Relaxed structures: WN

In WN, one W atom in 18 was replaced by Nb or Mo. All runs used one cell of 36 atoms, in which the atoms and the lattice relaxed.

Nb substituting for W in WN (P-6m2), 1 in 18, relaxed in PBEsol (VASP):
{"group": "R3m", "cell": {"a": 8.559, "c": 17.242}, "sites": [["N", "9b", 0.1091, 0.5545, 0.6661], ["N", "9b", 0.1091, 0.5546, 0.8332], ["N", "9b", 0.1108, 0.2217, 0.3325], ["N", "9b", 0.1109, 0.2219, 0.501], ["N", "9b", 0.1111, 0.2221, 0.8335], ["N", "9b", 0.1111, 0.2222, 0.6672], ["Nb", "3a", 0, 0, 0.0833], ["W", "3a", 0, 0, 0.2496], ["W", "3a", 0, 0, 0.4166], ["W", "3a", 0, 0, 0.5836], ["W", "3a", 0, 0, 0.75], ["W", "3a", 0, 0, 0.9168], ["W", "18c", 0.0001, 0.3332, 0.5833], ["W", "18c", 0.0006, 0.335, 0.0833]]}

Mo substituting for W in WN (P-6m2), 1 in 18, relaxed in PBEsol (VASP):
{"group": "R3m", "cell": {"a": 8.547, "c": 17.234}, "sites": [["Mo", "3a", 0, 0, 0.0829], ["N", "9b", 0.1092, 0.5546, 0.6651], ["N", "9b", 0.1092, 0.5546, 0.8349], ["N", "9b", 0.1107, 0.5554, 0.3335], ["N", "9b", 0.111, 0.5555, 0.4996], ["N", "9b", 0.111, 0.2219, 0.4999], ["N", "9b", 0.111, 0.222, 0.3334], ["W", "3a", 0, 0, 0.2489], ["W", "3a", 0, 0, 0.4163], ["W", "3a", 0, 0, 0.5835], ["W", "3a", 0, 0, 0.7502], ["W", "3a", 0, 0, 0.9174], ["W", "18c", 0.0003, 0.3343, 0.7501], ["W", "18c", 0.0006, 0.3335, 0.2501]]}
